Cs2P2S5O (Imm2)

Cs2P2S5O was built from CsPS3 (Immm) by replacing 16.7% of the S by O in an ordered pattern.

How was it computed?
We optimised the atoms and lattice with plane-wave HSE06 in our DFT code, keeping the symmetry. For comparison we relaxed it with r2SCAN (our DFT code) and the machine-learned potential MACE-MPA-0+D3(BJ).

Computing times, on virtual CPUs of a shared AMD EPYC server
Method | k-points | One run
HSE06 (our DFT code) | 4×4×4 | 1.7 min on 2 CPUs
r2SCAN (our DFT code) | 4×4×4 | 44 s on 1 CPU
r2SCAN+D3(BJ) (GPAW) | 4×4×4 | not given
B1WC (VASP) | 2×2×2 | not given
HSE06+BSE (VASP) | 4×4×4 | not given
MACE-MPA-0+D3(BJ) | n/a | under 1 s on 1 CPU
One run is the wall time to compute the 10-atom cell from scratch, at fixed geometry with those k-points, plus any analysis of its bands, orbitals and charges, which differs between methods. The time of a method with +BSE in its name includes its semilocal bands and screening, but not the run whose gap it borrows.

The formation energy's elemental references include orthorhombic P and the S8 molecule.

Where are the atoms?
The crystal is orthorhombic (Imm2). Its primitive cell in POSCAR format:
Cs2P2S5O
1.0
-3.6512 4.7372 4.6812
3.6512 -4.7372 4.6812
3.6512 4.7372 -4.6812
P O S Cs
2 1 5 2
Direct
0.3568 0.3589 0.9978
0.6389 0.6411 0.9978
0.6025 0.5 0.1025
0.3201 0.5 0.8201
0.268 0.4834 0.2455
0.7621 0.5166 0.7846
0.268 0.0224 0.7846
0.7621 0.9776 0.2455
0.2659 0 0.2659
0.7556 0 0.7556

What does the calculation predict?
Property | Method and value
Band gap (eV) | HSE06 gives 3.74, r2SCAN gives 2.90
Formation energy (eV/atom) | HSE06 gives −1.049, r2SCAN gives −1.122, MACE-MPA-0+D3(BJ) gives −1.058
Volume per atom (Å³) | HSE06 gives 32.39, r2SCAN gives 31.04, MACE-MPA-0+D3(BJ) gives 29.36
Bulk modulus (GPa) | MACE-MPA-0+D3(BJ) gives 12

In HSE06 the gap is nearly direct. PBEsol+D3(BJ) in the program VASP disagrees on the volume per atom, giving 26.38 Å³. Excitons were added by the Bethe-Salpeter equation (HSE06+BSE, in VASP), on r2SCAN bands moved rigidly to the gap of HSE06. In tests, such excitons' binding energies lay 10 to 90% above those of published calculations. The ions are held still. In a polar crystal their screening weakens the real binding, at times severalfold if it is well under 1 eV. HSE06's gap is often 1 to 3 eV too narrow in a wide-gap crystal, and about 1 eV in a thin film, which puts the excitons too low by as much, and an index up to 15% too high. In HSE06+BSE, the lowest direct exciton's binding energy is 1.65 eV and the lowest bright exciton's energy is 2.89 eV. The binding energy counts from the smallest direct gap, and that exciton is dark or weak.

What is known of its stability?
At 0 K, HSE06 finds no imaginary vibration at the zone centre, though PBEsol in our DFT code finds a vibration that is very soft or unstable. Its HSE06 energy of mixing from CsPS3 and CsPO3 in the Immm structure is −6 meV/atom.